Relaxed structures: Cd2Sn2PAs3

In Cd2Sn2PAs3, every P atom was replaced by N or Bi. Each began in the structure of Cd2Sn2PAs3, and the atoms and the lattice relaxed within its symmetry.

Cd2Sn2PAs3 (C2), relaxed in PBEsol (our DFT code):
{"group": "C2", "cell": {"a": 13.3, "b": 6.066, "c": 6.032, "beta": 116.66}, "sites": [["As", "2a", 0, 0.7404, 0], ["As", "4c", 0.2496, 0.2387, 0.2473], ["Cd", "4c", 0.1202, 0.9993, 0.8587], ["P", "2b", 0, 0.2512, 0.5], ["Sn", "4c", 0.1244, 0.4877, 0.3771]]}

Cd2Sn2PAs3 (C2), relaxed in SOGGA (VASP):
{"group": "C2", "cell": {"a": 13.253, "b": 6.051, "c": 6.015, "beta": 116.67}, "sites": [["As", "2a", 0, 0.7403, 0], ["As", "4c", 0.2496, 0.2385, 0.2473], ["Cd", "4c", 0.1201, 0.9993, 0.8583], ["P", "2b", 0, 0.2519, 0.5], ["Sn", "4c", 0.1244, 0.4876, 0.3771]]}

Cd2Sn2PAs3 (C2), relaxed in r2SCANh (our DFT code):
{"group": "C2", "cell": {"a": 13.328, "b": 6.074, "c": 6.044, "beta": 116.7}, "sites": [["As", "2a", 0, 0.7357, 0], ["As", "4c", 0.2498, 0.2395, 0.2525], ["Cd", "4c", 0.1207, 0.9991, 0.8608], ["P", "2b", 0, 0.2547, 0.5], ["Sn", "4c", 0.1242, 0.4878, 0.3772]]}

Cd2Sn2NAs3 (C2), relaxed in SOGGA (VASP):
{"group": "C2", "cell": {"a": 12.452, "b": 5.907, "c": 5.765, "beta": 115.64}, "sites": [["As", "2a", 0, 0.7295, 0], ["As", "4c", 0.2492, 0.732, 0.7601], ["Cd", "4c", 0.1064, 0.0278, 0.8139], ["N", "2b", 0, 0.2727, 0.5], ["Sn", "4c", 0.1162, 0.4606, 0.3934]]}

Cd2Sn2NAs3 (C2), relaxed in r2SCAN (our DFT code):
{"group": "C2", "cell": {"a": 12.558, "b": 5.948, "c": 5.827, "beta": 115.91}, "sites": [["As", "2a", 0, 0.726, 0], ["As", "4c", 0.2496, 0.7336, 0.7541], ["Cd", "4c", 0.1079, 0.0275, 0.8176], ["N", "2b", 0, 0.2734, 0.5], ["Sn", "4c", 0.1152, 0.4608, 0.3938]]}

Cd2Sn2NAs3 (C2), relaxed in r2SCANh (our DFT code):
{"group": "C2", "cell": {"a": 12.522, "b": 5.931, "c": 5.813, "beta": 115.86}, "sites": [["As", "2a", 0, 0.7251, 0], ["As", "4c", 0.2495, 0.7335, 0.7533], ["Cd", "4c", 0.108, 0.0277, 0.818], ["N", "2b", 0, 0.2738, 0.5], ["Sn", "4c", 0.115, 0.4609, 0.3939]]}

Cd2Sn2NAs3 (C2), relaxed in HSE06 (VASP):
{"group": "C2", "cell": {"a": 12.56, "b": 5.929, "c": 5.819, "beta": 115.72}, "sites": [["As", "2a", 0, 0.723, 0], ["As", "4c", 0.2493, 0.7339, 0.7515], ["Cd", "4c", 0.1091, 0.0283, 0.8211], ["N", "2b", 0, 0.274, 0.5], ["Sn", "4c", 0.1149, 0.4608, 0.3941]]}

Cd2Sn2NAs3 (C2), relaxed in LDA (CP2K):
{"group": "C2", "cell": {"a": 12.396, "b": 5.86, "c": 5.729, "beta": 115.82}, "sites": [["As", "2a", 0, 0.7297, 0], ["As", "4c", 0.25, 0.2321, 0.2418], ["Cd", "4c", 0.107, 0.0259, 0.8139], ["N", "2b", 0, 0.2754, 0.5], ["Sn", "4c", 0.1163, 0.461, 0.3933]]}

Cd2Sn2BiAs3 (C2), relaxed in SOGGA (VASP):
{"group": "C2", "cell": {"a": 13.717, "b": 6.161, "c": 6.294, "beta": 116.8}, "sites": [["As", "2a", 0, 0.2557, 0], ["As", "4c", 0.2464, 0.2418, 0.7555], ["Bi", "2b", 0, 0.7849, 0.5], ["Cd", "4c", 0.1392, 0.0211, 0.3532], ["Sn", "4c", 0.1259, 0.4952, 0.8806]]}

Cd2Sn2BiAs3 (C2), relaxed in r2SCANh (our DFT code):
{"group": "C2", "cell": {"a": 13.842, "b": 6.189, "c": 6.323, "beta": 116.66}, "sites": [["As", "2a", 0, 0.2574, 0], ["As", "4c", 0.2478, 0.2458, 0.7591], ["Bi", "2b", 0, 0.7751, 0.5], ["Cd", "4c", 0.1376, 0.0223, 0.3579], ["Sn", "4c", 0.1269, 0.494, 0.8845]]}

Cd2Sn2BiAs3 (C2), relaxed in HSE06 (VASP):
{"group": "C2", "cell": {"a": 13.869, "b": 6.208, "c": 6.343, "beta": 116.65}, "sites": [["As", "2a", 0, 0.2584, 0], ["As", "4c", 0.2478, 0.246, 0.7599], ["Bi", "2b", 0, 0.7737, 0.5], ["Cd", "4c", 0.1373, 0.0223, 0.358], ["Sn", "4c", 0.127, 0.4942, 0.8848]]}

Cd2Sn2BiAs3 (C2), relaxed in LDA (CP2K):
{"group": "C2", "cell": {"a": 13.609, "b": 6.147, "c": 6.232, "beta": 116.68}, "sites": [["As", "2a", 0, 0.2546, 0], ["As", "4c", 0.2485, 0.2481, 0.7566], ["Bi", "2b", 0, 0.7728, 0.5], ["Cd", "4c", 0.1367, 0.0227, 0.3605], ["Sn", "4c", 0.127, 0.4939, 0.8854]]}
